Relaxed structures: AuSe

Films of AuSe with (010) faces were cut to different thicknesses. Each has the bulk's composition, and bare surfaces. The in-plane lattice was held at the bulk's, and all atoms relaxed.

AuSe (C2/m), relaxed in PBEsol (VASP):
{"group": "C2/m", "cell": {"a": 7.813, "b": 3.734, "c": 6.454, "beta": 109.64}, "sites": [["Au", "2a", 0, 0, 0], ["Au", "2d", 0, 0.5, 0.5], ["Se", "4i", 0.1696, 0, 0.7429]]}

The (010) surface of AuSe (C2/m), 3.7 Å film, relaxed in PBEsol (VASP):
8
Lattice="6.4525 -0.0387 0 -2.5808 7.3798 0 0 0 14.8736" pbc="T T F"
Au 3.226 -0.019 5.974
Se 0.801 2.315 7.267
Au -1.29 3.69 7.346
Se 3.071 5.027 7.267
Au 0 0 7.528
Se 4.361 1.337 7.606
Se -0.489 6.004 7.606
Au 1.936 3.671 8.899

The (010) surface of AuSe (C2/m), 5.6 Å film, relaxed in PBEsol (VASP):
12
Lattice="6.4525 -0.0387 0 -2.5808 7.3798 0 0 0 16.7471" pbc="T T F"
Se 1.006 2.777 6.277
Se 2.866 4.564 6.277
Au -1.29 3.69 6.474
Au 3.226 -0.019 6.964
Au 0 0 8.374
Se 4.637 1.538 8.374
Au 1.936 3.671 8.374
Se -0.765 5.804 8.374
Au 3.226 -0.019 9.783
Au -1.29 3.69 10.273
Se 1.006 2.777 10.47
Se 2.866 4.564 10.47

The (010) surface of AuSe (C2/m), 7.5 Å film, relaxed in PBEsol (VASP):
16
Lattice="6.4525 -0.0387 0 -2.5808 7.3798 0 0 0 18.6207" pbc="T T F"
Se 0.676 2.224 6.655
Au -1.29 3.69 6.746
Se 3.196 5.117 6.655
Au 3.226 -0.019 6.853
Au 0 0 8.244
Au 1.936 3.671 8.276
Se 4.385 1.355 8.587
Se -0.514 5.987 8.587
Se 0.777 2.297 10.034
Se 3.095 5.044 10.034
Au 3.226 -0.019 10.344
Au -1.29 3.69 10.377
Au 1.936 3.671 11.767
Au 0 0 11.875
Se 4.486 1.427 11.966
Se -0.615 5.914 11.966
